Sc2AgF8 (C2/m)

This crystal was built from La2AgF8 (C2/m) by replacing La by Sc.

Structure relaxed by r2SCAN in our DFT code. Relaxed separately: PBEsol (our DFT code) and the machine-learned potential PET-MAD-S 1.6.

Computing times, on virtual CPUs of a shared AMD EPYC server
Method | k-points | One run
r2SCAN (our DFT code) | 5×5×7 | 43 s on 1 CPU
PBEsol (our DFT code) | 5×5×7 | 37 s on 1 CPU
r2SCAN+rVV10 (VASP) | 5×5×7 | not given
mBEEF (VASP) | 5×5×7 | not given
HSE06 (our DFT code) | 5×5×7 | 48 s on 4 CPUs
PET-MAD-S 1.6 | n/a | under 1 s on 1 CPU
One run is the wall time to compute the 11-atom cell from scratch, at fixed geometry with those k-points, plus any analysis of its bands, orbitals and charges, which differs between methods.

The density of states is a broadened average over interpolated bands, and can be 20% or more from the value at the Fermi level itself.

The crystal is monoclinic, C2/m (No. 12), with a = 6.792 Å, b = 10.639 Å, c = 3.886 Å, β = 98.1°. Its sites are F 4h (0, 0.2818, 1/2), 4i (0.615, 0, 0.258), 8j (0.190, 0.1528, 0.061); Ag 2a (0, 0, 0); Sc 4g (0, 0.3386, 0).

At 0 K, r2SCAN finds no imaginary vibration at the zone centre.

Property | r2SCAN | PBEsol | PET-MAD-S 1.6
Formation energy (eV/atom) | −3.351 | −3.077 | −3.375
Volume per atom (Å³) | 12.64 | 12.62 | 12.67
Bulk modulus (GPa) | n/a | 76 | 77
Density of states within 0.4 eV of E_F (states/eV per atom) | 0.21 | 0.20 | n/a
Shear modulus (GPa) | n/a | 32 | 37
Debye temperature from elasticity (K) | n/a | 395 | 425
Highest phonon at Γ (cm⁻¹) | 542 | 527 | 541

It has no band gap in r2SCAN, and the states at the Fermi level are mainly Ag d and F p. It has none in HSE06 either.